Crystal record: Gd2Mn12As3P4 (P-6)

The starting structure is that of Dy2Fe12P7 (P-6), with Dy replaced by Gd, the P on one of its sites replaced by As, and Fe replaced by Mn.

VASP relaxed the atoms and the lattice in PBE+U, with PBE PAW potentials (P, Mn_pv, As, Gd), a 520 eV cutoff, Gaussian smearing of 0.1 eV, U = 6 eV on Gd f and 3×3×8 k-points along the computed cell's own vectors. The spins are collinear and spin–orbit coupling is left out, so no moment has an orbital part. An atom's moment is the part within a sphere round it, so the atoms' moments needn't add up to the cell's. In a test, such moments on V to Ni lay typically 0.2 to 0.4 μB from measured ordered moments. In a test, a search of spin orders like the one below ended with antiparallel spins for three in four known antiferromagnets, and with parallel ones for seven in eight ferromagnets.

Computing times, on virtual CPUs of a shared Intel Xeon server
Method | k-points | Work | Runs | Total CPU time
PBE+U (VASP) | 3×3×8 | 1 cell of 21 atoms, relaxed | 6 | 22 h
A total includes any relaxation, mostly from another method's geometry, and further runs for band edges, spin states, other properties or references, whose cells and meshes can differ.

The PBE+U formation energy is against the pure elements, each relaxed by the same method, and has no fitted corrections. In a test on known compounds, such values lay typically 0.05 eV per atom from measured enthalpies, and over 0.18 in one case of ten. It doesn't show whether the crystal is stable against other compounds.

The crystal is hexagonal, P-6 (No. 174), with a = 9.679 Å, c = 3.561 Å. These and the sites are of the conventional cell, and the computed one has 21 atoms.

Element | Site | Position | Spin moment in PBE+U (μB)
P | 3k | 0.0444, 0.2517, 1/2 | −0.08
P | 1c | 1/3, 2/3, 0 | −0.11
Mn | 3j | 0.3718, 0.0953, 0 | 2.10
Mn | 3j | 0.2121, 0.3905, 0 | 1.79
Mn | 3k | 0.2789, 0.2313, 1/2 | 1.82
Mn | 3k | 0.1269, 0.5391, 1/2 | 2.80
As | 3j | 0.6132, 0.0726, 0 | −0.06
Gd | 1a | 0, 0, 0 | −6.94
Gd | 1f | 2/3, 1/3, 1/2 | −6.96

Property | Method and value
Net spin moment of the 21-atom cell | PBE+U gives 10.75 μB
Formation energy | PBE+U gives −0.542 eV/atom
Volume | PBE+U gives 13.76 Å³ per atom

In PBE+U the state given has antiparallel spins that don't cancel, and no gap or one of under 0.1 eV. Its spins started with sizes of 4 μB on Mn and 7 μB on Gd. The crystal was first relaxed from a start with the spin of Gd opposed to those of the 3d metals, and one other pattern of signs was then tried at that geometry. The first state is the one given. The other had parallel spins, with a net moment of 38.77 μB for this cell, and lay 14 meV per atom of Gd or Mn above it. An order that wasn't tried may lie lower. The relaxation kept the symmetry of the atoms and their starting spins. Any distortions of under 0.02 Å were then averaged out.